Relaxed structures: TaPt2

Shear strain was applied to TaPt2 between [001] and [100]. The strain is the decrease of the right angle between them, in hundredths of a radian. Only the atoms relaxed in the strained cells.

TaPt2 (Cmcm), relaxed in SG4 (VASP):
{"group": "Cmcm", "cell": {"a": 8.391, "b": 4.798, "c": 4.716}, "sites": [["Pt", "8g", 0.163, 0.2101, 0.25], ["Ta", "4c", 0, 0.2764, 0.75]]}

TaPt2 (Cmcm), +1.5% shear strain between [001] and [100], relaxed in r2SCAN (our DFT code):
{"group": "C2/c", "cell": {"a": 8.436, "b": 4.809, "c": 4.768, "beta": 90.86}, "sites": [["Pt", "8f", 0.162, 0.2208, 0.2488], ["Ta", "4e", 0, 0.2678, 0.75]]}

TaPt2 (Cmcm), +1.5% shear strain between [001] and [100], relaxed in PBEsol (our DFT code):
{"group": "C2/c", "cell": {"a": 8.391, "b": 4.798, "c": 4.725, "beta": 90.86}, "sites": [["Pt", "8f", 0.1627, 0.2121, 0.249], ["Ta", "4e", 0, 0.275, 0.75]]}

TaPt2 (Cmcm), +1.5% shear strain between [001] and [100], relaxed in SG4 (VASP):
{"group": "C2/c", "cell": {"a": 8.391, "b": 4.799, "c": 4.715, "beta": 90.86}, "sites": [["Pt", "8f", 0.163, 0.21, 0.2491], ["Ta", "4e", 0, 0.2763, 0.75]]}

TaPt2 (Cmcm), +1.5% shear strain between [001] and [100], relaxed in HSE06 (our DFT code):
{"group": "C2/c", "cell": {"a": 8.428, "b": 4.794, "c": 4.757, "beta": 90.86}, "sites": [["Pt", "8f", 0.1619, 0.2225, 0.2488], ["Ta", "4e", 0, 0.2659, 0.75]]}

TaPt2 (Cmcm), +3% shear strain between [001] and [100], relaxed in r2SCAN (our DFT code):
{"group": "C2/c", "cell": {"a": 8.436, "b": 4.809, "c": 4.768, "beta": 91.72}, "sites": [["Pt", "8f", 0.1621, 0.2206, 0.2476], ["Ta", "4e", 0, 0.2681, 0.75]]}

TaPt2 (Cmcm), +3% shear strain between [001] and [100], relaxed in PBEsol (our DFT code):
{"group": "C2/c", "cell": {"a": 8.392, "b": 4.798, "c": 4.725, "beta": 91.72}, "sites": [["Pt", "8f", 0.1628, 0.212, 0.2481], ["Ta", "4e", 0, 0.2751, 0.75]]}

TaPt2 (Cmcm), +3% shear strain between [001] and [100], relaxed in SG4 (VASP):
{"group": "C2/c", "cell": {"a": 8.392, "b": 4.799, "c": 4.715, "beta": 91.72}, "sites": [["Pt", "8f", 0.163, 0.2099, 0.2483], ["Ta", "4e", 0, 0.2765, 0.75]]}

TaPt2 (Cmcm), +3% shear strain between [001] and [100], relaxed in HSE06 (our DFT code):
{"group": "C2/c", "cell": {"a": 8.429, "b": 4.794, "c": 4.757, "beta": 91.72}, "sites": [["Pt", "8f", 0.1619, 0.2224, 0.2476], ["Ta", "4e", 0, 0.266, 0.75]]}

TaPt2 (Cmcm), +4.5% shear strain between [001] and [100], relaxed in r2SCAN (our DFT code):
{"group": "C2/c", "cell": {"a": 8.438, "b": 4.809, "c": 4.769, "beta": 92.58}, "sites": [["Pt", "8f", 0.1621, 0.2203, 0.2465], ["Ta", "4e", 0, 0.2684, 0.75]]}

TaPt2 (Cmcm), +4.5% shear strain between [001] and [100], relaxed in PBEsol (our DFT code):
{"group": "C2/c", "cell": {"a": 8.393, "b": 4.798, "c": 4.726, "beta": 92.58}, "sites": [["Pt", "8f", 0.1628, 0.2118, 0.2472], ["Ta", "4e", 0, 0.2754, 0.75]]}

TaPt2 (Cmcm), +4.5% shear strain between [001] and [100], relaxed in SG4 (VASP):
{"group": "C2/c", "cell": {"a": 8.393, "b": 4.799, "c": 4.716, "beta": 92.58}, "sites": [["Pt", "8f", 0.1631, 0.2095, 0.2475], ["Ta", "4e", 0, 0.2769, 0.75]]}

TaPt2 (Cmcm), +4.5% shear strain between [001] and [100], relaxed in HSE06 (our DFT code):
{"group": "C2/c", "cell": {"a": 8.43, "b": 4.794, "c": 4.758, "beta": 92.58}, "sites": [["Pt", "8f", 0.162, 0.2222, 0.2465], ["Ta", "4e", 0, 0.2662, 0.75]]}
